Relaxed structures: PbBr2

Sheets with different numbers of (0001) layers were taken from layered PbBr2, stacked as in the bulk. Each sheet stands free in vacuum, and its atoms and in-plane lattice relaxed.

PbBr2 (P-3m1), relaxed in rev-vdW-DF2 (Quantum ESPRESSO):
{"group": "P-3m1", "cell": {"a": 4.417, "c": 6.306}, "sites": [["Br", "2d", "1/3", "2/3", 0.2677], ["Pb", "1a", 0, 0, 0]]}

A sheet of PbBr2 (P-3m1), 1 layer, relaxed in rev-vdW-DF2 (Quantum ESPRESSO):
3
Lattice="4.3978 0 0 -2.1989 3.8086 0 0 0 16.3807" pbc="T T F"
Br 2.199 1.27 6.487
Pb 0 0 8.19
Br 0 2.539 9.894

A sheet of PbBr2 (P-3m1), 2 layers, relaxed in rev-vdW-DF2 (Quantum ESPRESSO):
6
Lattice="4.4028 0 0 -2.2014 3.8129 0 0 0 22.6592" pbc="T T F"
Br 2.201 1.271 6.449
Pb 0 0 8.149
Br 0 2.542 9.848
Br 2.201 1.271 12.812
Pb 0 0 14.51
Br 0 2.542 16.21

A sheet of PbBr2 (P-3m1), 3 layers, relaxed in rev-vdW-DF2 (Quantum ESPRESSO):
9
Lattice="4.4054 0 0 -2.2027 3.8152 0 0 0 28.9377" pbc="T T F"
Br 2.203 1.272 6.418
Pb 0 0 8.116
Br 0 2.543 9.813
Br 2.203 1.272 12.773
Pb 0 0 14.469
Br 0 2.543 16.165
Br 2.203 1.272 19.125
Pb 0 0 20.822
Br 0 2.543 22.52
